Relaxed structures: Zr5Fe2Pd

In Zr5Fe2Pd, one Fe atom in 8 was replaced by Ni or Mo. All runs used one cell of 32 atoms, in which the atoms and the lattice relaxed.

Zr5Fe2Pd (I4/mcm), relaxed in r2SCAN:
{"group": "I4/mcm", "cell": {"a": 7.271, "c": 11.237}, "sites": [["Fe", "8h", 0.1349, 0.3651, 0], ["Pd", "4a", 0, 0, 0.25], ["Zr", "4c", 0, 0, 0], ["Zr", "16l", 0.1554, 0.3446, 0.3597]]}

Zr5Fe2Pd (I4/mcm), relaxed in PBEsol:
{"group": "I4/mcm", "cell": {"a": 7.1, "c": 11.441}, "sites": [["Fe", "8h", 0.1349, 0.3651, 0], ["Pd", "4a", 0, 0, 0.25], ["Zr", "4c", 0, 0, 0], ["Zr", "16l", 0.1577, 0.3423, 0.3596]]}

Zr5Fe2Pd (I4/mcm), relaxed in HSE06:
{"group": "I4/mcm", "cell": {"a": 7.381, "c": 10.882}, "sites": [["Fe", "8h", 0.1341, 0.3659, 0], ["Pd", "4a", 0, 0, 0.25], ["Zr", "4c", 0, 0, 0], ["Zr", "16l", 0.1512, 0.3488, 0.3597]]}

Zr5Fe2Pd (I4/mcm), relaxed in HISS:
{"group": "I4/mcm", "cell": {"a": 7.462, "c": 10.726}, "sites": [["Fe", "8h", 0.1332, 0.3668, 0], ["Pd", "4a", 0, 0, 0.25], ["Zr", "4c", 0, 0, 0], ["Zr", "16l", 0.1488, 0.3512, 0.3577]]}

Ni substituting for Fe in Zr5Fe2Pd (I4/mcm), 1 in 8, relaxed in r2SCAN:
{"group": "Amm2", "cell": {"a": 11.225, "b": 10.277, "c": 10.322}, "sites": [["Fe", "2a", 0, 0, 0.1388], ["Fe", "2a", 0, 0, 0.8692], ["Fe", "2b", 0.5, 0, 0.3686], ["Fe", "4d", 0, 0.1353, 0.5063], ["Fe", "4e", 0.5, 0.1338, 0.9953], ["Ni", "2b", 0.5, 0, 0.6276], ["Pd", "8f", 0.2508, 0.2468, 0.748], ["Zr", "4c", 0.1393, 0, 0.3468], ["Zr", "4c", 0.141, 0, 0.6563], ["Zr", "4c", 0.3589, 0, 0.8498], ["Zr", "4c", 0.3604, 0, 0.1595], ["Zr", "4d", 0, 0.2477, 0.7562], ["Zr", "4e", 0.5, 0.2452, 0.7416], ["Zr", "8f", 0.14, 0.1546, 0.0066], ["Zr", "8f", 0.3587, 0.1601, 0.4884]]}

Ni substituting for Fe in Zr5Fe2Pd (I4/mcm), 1 in 8, relaxed in PBEsol:
{"group": "Amm2", "cell": {"a": 11.363, "b": 10.051, "c": 10.122}, "sites": [["Fe", "2a", 0, 0, 0.1386], ["Fe", "2a", 0, 0, 0.8693], ["Fe", "2b", 0.5, 0, 0.3695], ["Fe", "4d", 0, 0.1349, 0.5064], ["Fe", "4e", 0.5, 0.1335, 0.9947], ["Ni", "2b", 0.5, 0, 0.6264], ["Pd", "8f", 0.2508, 0.2464, 0.7477], ["Zr", "4c", 0.1396, 0, 0.345], ["Zr", "4c", 0.1417, 0, 0.6584], ["Zr", "4c", 0.3585, 0, 0.8493], ["Zr", "4c", 0.3602, 0, 0.1621], ["Zr", "4d", 0, 0.247, 0.7576], ["Zr", "4e", 0.5, 0.2443, 0.7397], ["Zr", "8f", 0.1404, 0.1568, 0.0083], ["Zr", "8f", 0.3581, 0.1623, 0.4864]]}

Ni substituting for Fe in Zr5Fe2Pd (I4/mcm), 1 in 8, relaxed in HSE06:
{"group": "Amm2", "cell": {"a": 10.878, "b": 10.399, "c": 10.496}, "sites": [["Fe", "2a", 0, 0, 0.136], ["Fe", "2a", 0, 0, 0.8685], ["Fe", "2b", 0.5, 0, 0.37], ["Fe", "4d", 0, 0.1341, 0.5025], ["Fe", "4e", 0.5, 0.1335, 0.0007], ["Ni", "2b", 0.5, 0, 0.6292], ["Pd", "8f", 0.2499, 0.2465, 0.7484], ["Zr", "4c", 0.14, 0, 0.3503], ["Zr", "4c", 0.1412, 0, 0.6502], ["Zr", "4c", 0.3585, 0, 0.8552], ["Zr", "4c", 0.3603, 0, 0.1577], ["Zr", "4d", 0, 0.2474, 0.755], ["Zr", "4e", 0.5, 0.2437, 0.7418], ["Zr", "8f", 0.1402, 0.1505, 0.0056], ["Zr", "8f", 0.3586, 0.1577, 0.4884]]}

Ni substituting for Fe in Zr5Fe2Pd (I4/mcm), 1 in 8, relaxed in HISS:
{"group": "Amm2", "cell": {"a": 10.722, "b": 10.523, "c": 10.588}, "sites": [["Fe", "2a", 0, 0, 0.1369], ["Fe", "2a", 0, 0, 0.8707], ["Fe", "2b", 0.5, 0, 0.3662], ["Fe", "4d", 0, 0.1332, 0.4996], ["Fe", "4e", 0.5, 0.1345, 0.0086], ["Ni", "2b", 0.5, 0, 0.6287], ["Pd", "8f", 0.2492, 0.2465, 0.7487], ["Zr", "4c", 0.1424, 0, 0.3524], ["Zr", "4c", 0.1429, 0, 0.6488], ["Zr", "4c", 0.3576, 0, 0.857], ["Zr", "4c", 0.3584, 0, 0.1552], ["Zr", "4d", 0, 0.248, 0.7567], ["Zr", "4e", 0.5, 0.2438, 0.7368], ["Zr", "8f", 0.1424, 0.1484, 0.0055], ["Zr", "8f", 0.3572, 0.1542, 0.4875]]}

Mo substituting for Fe in Zr5Fe2Pd (I4/mcm), 1 in 8, relaxed in r2SCAN:
{"group": "Amm2", "cell": {"a": 11.262, "b": 10.234, "c": 10.424}, "sites": [["Fe", "2a", 0, 0, 0.1345], ["Fe", "2a", 0, 0, 0.8639], ["Fe", "2b", 0.5, 0, 0.3602], ["Fe", "4d", 0, 0.1346, 0.5009], ["Fe", "4e", 0.5, 0.135, 0.9966], ["Mo", "2b", 0.5, 0, 0.645], ["Pd", "8f", 0.2493, 0.2444, 0.7477], ["Zr", "4c", 0.1385, 0, 0.3411], ["Zr", "4c", 0.1411, 0, 0.6503], ["Zr", "4c", 0.3509, 0, 0.8585], ["Zr", "4c", 0.3601, 0, 0.1581], ["Zr", "4d", 0, 0.2442, 0.7562], ["Zr", "4e", 0.5, 0.2477, 0.7472], ["Zr", "8f", 0.1384, 0.1566, 0.0081], ["Zr", "8f", 0.3573, 0.1588, 0.4888]]}

Mo substituting for Fe in Zr5Fe2Pd (I4/mcm), 1 in 8, relaxed in PBEsol:
{"group": "Amm2", "cell": {"a": 11.529, "b": 10.024, "c": 10.084}, "sites": [["Fe", "2a", 0, 0, 0.1345], ["Fe", "2a", 0, 0, 0.8631], ["Fe", "2b", 0.5, 0, 0.3618], ["Fe", "4d", 0, 0.1343, 0.5002], ["Fe", "4e", 0.5, 0.1326, 0.9932], ["Mo", "2b", 0.5, 0, 0.6468], ["Pd", "8f", 0.2486, 0.2488, 0.7481], ["Zr", "4c", 0.1389, 0, 0.3388], ["Zr", "4c", 0.1407, 0, 0.6535], ["Zr", "4c", 0.3474, 0, 0.8523], ["Zr", "4c", 0.3601, 0, 0.1598], ["Zr", "4d", 0, 0.2449, 0.7546], ["Zr", "4e", 0.5, 0.2493, 0.2494], ["Zr", "8f", 0.1382, 0.1587, 0.0066], ["Zr", "8f", 0.3575, 0.1621, 0.4928]]}

Mo substituting for Fe in Zr5Fe2Pd (I4/mcm), 1 in 8, relaxed in HSE06:
{"group": "Amm2", "cell": {"a": 10.919, "b": 10.252, "c": 10.727}, "sites": [["Fe", "2a", 0, 0, 0.1319], ["Fe", "2a", 0, 0, 0.8634], ["Fe", "2b", 0.5, 0, 0.3612], ["Fe", "4d", 0, 0.1346, 0.4923], ["Fe", "4e", 0.5, 0.1352, 0.007], ["Mo", "2b", 0.5, 0, 0.6435], ["Pd", "8f", 0.2502, 0.2375, 0.7466], ["Zr", "4c", 0.1382, 0, 0.3431], ["Zr", "4c", 0.1421, 0, 0.6412], ["Zr", "4c", 0.3551, 0, 0.8668], ["Zr", "4c", 0.3602, 0, 0.1568], ["Zr", "4d", 0, 0.2399, 0.7625], ["Zr", "4e", 0.5, 0.2438, 0.743], ["Zr", "8f", 0.1385, 0.1553, 0.013], ["Zr", "8f", 0.3582, 0.1564, 0.484]]}
